Relaxed structures: Ba5As2

One point defect at a time was put into Ba5As2: As vacancy; Ba vacancy (4-fold site); Ba vacancy (3-fold site). The perfect cell has 28 atoms. Its lattice was held, and the atoms relaxed.

Ba5As2 (P-1), relaxed in r2SCAN:
{"group": "P-1", "cell": {"a": 7.725, "b": 8.782, "c": 9.711, "alpha": 96.32, "beta": 113.44, "gamma": 90.0}, "sites": [["As", "2i", 0.0924, 0.914, 0.7847], ["As", "2i", 0.3077, 0.586, 0.2154], ["Ba", "2i", 0.0795, 0.25, 0], ["Ba", "2i", 0.1376, 0.8157, 0.433], ["Ba", "2i", 0.2955, 0.3156, 0.4331], ["Ba", "2i", 0.3173, 0.5846, 0.8257], ["Ba", "2i", 0.4916, 0.9154, 0.1743]]}

Ba5As2 (P-1), relaxed in PBEsol:
{"group": "P-1", "cell": {"a": 7.492, "b": 8.643, "c": 9.491, "alpha": 96.96, "beta": 113.25, "gamma": 90.0}, "sites": [["As", "2i", 0.0928, 0.9138, 0.786], ["As", "2i", 0.3068, 0.5862, 0.214], ["Ba", "2i", 0.0834, 0.25, 0], ["Ba", "2i", 0.131, 0.8128, 0.4356], ["Ba", "2i", 0.3047, 0.3127, 0.4356], ["Ba", "2i", 0.309, 0.5807, 0.8252], ["Ba", "2i", 0.4838, 0.9192, 0.1747]]}

A neutral As vacancy in Ba5As2 (P-1), 28-atom cell, relaxed in r2SCAN:
27
Lattice="8.9101 -3.8626 0.0135 -1.0672 7.7253 8.7171 -1.0672 -7.7253 8.7171" pbc="T T T"
Ba 4.857 -3.27 1.596
Ba 8.628 -3.28 2.167
As 6.529 -5.405 3.61
Ba 1.166 -3.134 3.621
Ba 6.485 -0.656 5.13
Ba 4.3 -4.556 6.017
Ba 8.044 -4.514 6.558
Ba 3.057 -0.705 7.284
As 6.087 -10.08 7.987
Ba 0.566 -4.634 7.991
As 5.994 -2.329 7.983
Ba 0.566 3.129 8.046
Ba 6.229 -6.996 9.448
As 0.703 -1.526 9.449
Ba 6.173 0.771 9.46
As 0.758 6.174 9.456
Ba 3.75 -3.279 10.377
Ba 7.565 -3.185 10.896
Ba 2.549 -7.106 11.311
Ba 2.464 0.629 11.461
As 5.533 -5.364 12.309
Ba -0.034 -2.973 12.322
Ba 5.677 -0.73 13.817
As 0.255 1.528 13.839
Ba 3.362 -4.426 14.662
Ba -1.811 -0.635 15.252
Ba 1.969 -0.655 15.837

A neutral As vacancy in Ba5As2 (P-1), 28-atom cell, relaxed in PBEsol:
27
Lattice="8.7205 -3.7462 -0.0422 -1.0988 7.4925 8.5732 -1.0988 -7.4925 8.5732" pbc="T T T"
Ba 4.73 -3.119 1.569
Ba -0.274 0.604 2.15
As 6.394 -5.254 3.506
Ba 1.115 -3.009 3.578
Ba 6.312 -0.682 4.973
Ba 4.142 -4.475 5.921
Ba 7.838 -4.384 6.373
Ba 2.963 -0.704 7.09
As 5.923 -9.788 7.825
As 5.825 -2.258 7.806
Ba 0.493 -4.534 7.874
Ba 0.519 2.974 7.923
Ba 6.03 -6.73 9.217
Ba 5.979 0.81 9.214
As 0.625 -1.462 9.277
As 0.665 5.981 9.304
Ba 3.57 -3.108 10.175
Ba 7.334 -3.063 10.659
Ba 2.452 -6.844 11.078
Ba 2.367 0.654 11.237
As 5.336 -5.191 12.064
Ba -0.098 -2.858 12.137
Ba 5.461 -0.777 13.516
As 0.146 1.473 13.604
Ba 3.176 -4.336 14.401
Ba -1.865 -0.654 15.004
Ba 1.843 -0.704 15.539

A neutral Ba vacancy (4-fold site) in Ba5As2 (P-1), 28-atom cell, relaxed in r2SCAN:
27
Lattice="8.9101 -3.8626 0.0135 -1.0672 7.7253 8.7171 -1.0672 -7.7253 8.7171" pbc="T T T"
Ba 5.362 -3.28 1.648
Ba 2.875 0.522 2.674
Ba 1.201 -3.114 3.528
As 6.389 -5.624 3.814
Ba 6.744 -0.717 5.062
As 1.354 1.789 5.305
Ba 4.224 -4.39 5.999
Ba -0.755 -0.559 6.347
Ba 3.02 -0.534 7.177
As 6 -9.768 7.801
As 6.036 -2.294 7.942
Ba 0.43 -4.651 8.046
Ba 0.526 2.971 8.154
As 0.904 5.952 9.266
As 0.725 -1.589 9.412
Ba 6.083 -6.918 9.525
Ba 6.253 0.795 9.54
Ba 3.787 -3.324 10.312
Ba -1.295 0.567 10.86
Ba 2.469 0.546 11.549
Ba 0.008 -3.082 12.341
As 5.6 -5.361 12.42
Ba 5.818 -0.928 13.635
As 0.2 1.57 13.853
Ba 3.283 -4.441 14.62
Ba 7.009 -4.408 15.444
Ba 1.966 -0.584 15.799

A neutral Ba vacancy (4-fold site) in Ba5As2 (P-1), 28-atom cell, relaxed in PBEsol:
27
Lattice="8.7205 -3.7462 -0.0422 -1.0988 7.4925 8.5732 -1.0988 -7.4925 8.5732" pbc="T T T"
Ba 5.133 -3.127 1.584
Ba 3.041 0.578 2.643
Ba 1.086 -2.833 3.522
As 6.248 -5.413 3.673
Ba 6.63 -0.825 4.895
As 1.26 1.641 5.154
Ba 4.077 -4.303 5.893
Ba -0.795 -0.593 6.315
Ba 2.946 -0.558 7.022
As 5.836 -9.544 7.657
As 5.885 -2.216 7.785
Ba 0.366 -4.623 7.977
Ba 0.486 2.867 7.996
Ba 5.916 -6.664 9.237
As 0.889 5.806 9.159
As 0.64 -1.541 9.254
Ba 6.069 0.857 9.296
Ba 3.599 -3.146 10.143
Ba -1.373 0.574 10.711
Ba 2.335 0.618 11.278
As 5.321 -5.266 12.136
Ba -0.074 -2.999 12.133
Ba 5.576 -0.898 13.375
As 0.07 1.578 13.608
Ba 3.1 -4.342 14.381
Ba -1.933 -0.591 15.134
Ba 1.823 -0.616 15.439

A neutral Ba vacancy (3-fold site) in Ba5As2 (P-1), 28-atom cell, relaxed in r2SCAN:
27
Lattice="8.9101 -3.8626 0.0135 -1.0672 7.7253 8.7171 -1.0672 -7.7253 8.7171" pbc="T T T"
Ba 4.944 -3.268 1.578
Ba 0.293 0.579 2.265
As 6.663 -5.328 3.585
Ba 1.173 -3.175 3.564
Ba 6.605 -0.757 4.992
As 1.145 1.795 5.244
Ba 4.323 -4.482 5.958
Ba 8.043 -4.473 6.521
Ba 2.948 -0.55 7.094
Ba 0.481 -4.447 7.924
As 6.003 -10.032 8.002
As 5.967 -2.296 7.974
Ba 0.46 2.843 8.154
As 0.678 5.861 9.225
Ba 6.165 0.833 9.425
As 0.782 -1.483 9.455
Ba 6.001 -7.026 9.567
Ba 3.819 -3.402 10.323
Ba -1.317 0.644 10.934
Ba 2.516 0.511 11.57
As 5.708 -5.382 12.397
Ba -0.018 -2.997 12.354
Ba 5.653 -0.715 13.834
As 0.234 1.551 13.87
Ba 3.193 -4.579 14.463
Ba 6.968 -4.409 15.323
Ba 1.882 -0.566 15.938

A neutral Ba vacancy (3-fold site) in Ba5As2 (P-1), 28-atom cell, relaxed in PBEsol:
27
Lattice="8.7205 -3.7462 -0.0422 -1.0988 7.4925 8.5732 -1.0988 -7.4925 8.5732" pbc="T T T"
Ba 4.791 -3.081 1.572
Ba 0.197 0.602 2.193
As 6.487 -5.197 3.464
Ba 1.116 -2.986 3.556
Ba 6.424 -0.749 4.861
As 1.109 1.666 5.125
Ba 4.169 -4.408 5.844
Ba 7.821 -4.352 6.355
Ba 2.835 -0.601 6.966
Ba 0.435 -4.417 7.789
As 5.788 -2.224 7.806
As 5.875 -9.744 7.868
Ba 0.442 2.797 7.989
Ba 5.988 0.863 9.172
As 0.647 5.752 9.156
Ba 5.92 -6.716 9.301
As 0.645 -1.488 9.305
Ba 3.608 -3.302 10.129
Ba -1.351 0.682 10.726
Ba 2.417 0.553 11.3
As 5.482 -5.19 12.122
Ba -0.096 -2.863 12.228
Ba 5.424 -0.781 13.521
As 0.137 1.492 13.608
Ba 3.027 -4.476 14.213
Ba 6.76 -4.324 15.004
Ba 1.77 -0.605 15.622
